Relaxed structures: ZnGaNO

In ZnGaNO, every Zn atom was replaced by Ca or Mn. Each began in the structure of ZnGaNO, and the atoms and the lattice relaxed within its symmetry.

CaGaNO (Pca21), relaxed in PBEsol (VASP):
{"group": "Pca2_1", "cell": {"a": 5.899, "b": 7.128, "c": 5.284}, "sites": [["Ca", "4a", 0.0692, 0.1505, 0.9899], ["Ga", "4a", 0.0861, 0.5998, 0.9917], ["N", "4a", 0.1158, 0.5836, 0.3502], ["O", "4a", 0.0482, 0.1485, 0.4304]]}

MnGaNO (Pca21), spin-polarized, not the ground state, relaxed in PBEsol (VASP):
{"group": "Pca2_1", "cell": {"a": 5.65, "b": 6.559, "c": 5.265}, "sites": [["Ga", "4a", 0.0903, 0.611, 0.002], ["Mn", "4a", 0.0774, 0.1358, 0.9973], ["N", "4a", 0.0934, 0.613, 0.3675], ["O", "4a", 0.0664, 0.1395, 0.3954]]}

MnGaNO (Pca21), held on the lattice of ZnGaNO, spin-polarized, relaxed in r2SCAN (VASP):
{"group": "Pca2_1", "cell": {"a": 5.573, "b": 6.425, "c": 5.216}, "sites": [["Ga", "4a", 0.0901, 0.6106, 0.0002], ["Mn", "4a", 0.0792, 0.1362, 0.0016], ["N", "4a", 0.0954, 0.6123, 0.3635], ["O", "4a", 0.0665, 0.139, 0.397]]}

MnGaNO (Pca21), held on the lattice of ZnGaNO, spin-polarized, relaxed in PBEsol (VASP):
{"group": "Pca2_1", "cell": {"a": 5.561, "b": 6.411, "c": 5.21}, "sites": [["Ga", "4a", 0.0906, 0.6114, 0.002], ["Mn", "4a", 0.0791, 0.1359, 0.9998], ["N", "4a", 0.0935, 0.6139, 0.366], ["O", "4a", 0.0671, 0.1383, 0.3944]]}
